Relaxed structures: MoNi5

In MoNi5, every Ni atom was replaced by Cu, Pt or Au. Each began in the structure of MoNi5, and the atoms and the lattice relaxed within its symmetry.

MoNi5 (Cmmm), relaxed in HSEsol:
{"group": "Cmmm", "cell": {"a": 3.521, "b": 10.434, "c": 3.538}, "sites": [["Mo", "2a", 0, 0, 0], ["Ni", "2c", 0, 0.5, 0.5], ["Ni", "4i", 0, 0.3379, 0], ["Ni", "4j", 0, 0.1671, 0.5]]}

MoCu5 (Cmmm), unstable to distortion according to a learned potential, relaxed in HSEsol:
{"group": "Cmmm", "cell": {"a": 4.243, "b": 8.094, "c": 4.237}, "sites": [["Cu", "2c", 0, 0.5, 0.5], ["Cu", "4i", 0, 0.3305, 0], ["Cu", "4j", 0, 0.172, 0.5], ["Mo", "2a", 0, 0, 0]]}

MoPt5 (Cmmm), relaxed in HSEsol:
{"group": "Cmmm", "cell": {"a": 3.855, "b": 11.753, "c": 3.91}, "sites": [["Mo", "2a", 0, 0, 0], ["Pt", "2c", 0, 0.5, 0.5], ["Pt", "4i", 0, 0.3412, 0], ["Pt", "4j", 0, 0.1636, 0.5]]}

MoAu5 (Cmmm), spin-polarized, not the ground state, relaxed in HSEsol:
{"group": "Cmmm", "cell": {"a": 4.2, "b": 12.136, "c": 4.02}, "sites": [["Au", "2c", 0, 0.5, 0.5], ["Au", "4i", 0, 0.3352, 0], ["Au", "4j", 0, 0.1654, 0.5], ["Mo", "2a", 0, 0, 0]]}

MoCu5 (Cmmm), held on the lattice of MoNi5, relaxed in r2SCAN:
{"group": "Cmmm", "cell": {"a": 3.566, "b": 10.538, "c": 3.577}, "sites": [["Cu", "2c", 0, 0.5, 0.5], ["Cu", "4i", 0, 0.3296, 0], ["Cu", "4j", 0, 0.1714, 0.5], ["Mo", "2a", 0, 0, 0]]}

MoCu5 (Cmmm), held on the lattice of MoNi5, relaxed in HSEsol:
{"group": "Cmmm", "cell": {"a": 3.521, "b": 10.434, "c": 3.538}, "sites": [["Cu", "2c", 0, 0.5, 0.5], ["Cu", "4i", 0, 0.33, 0], ["Cu", "4j", 0, 0.1717, 0.5], ["Mo", "2a", 0, 0, 0]]}
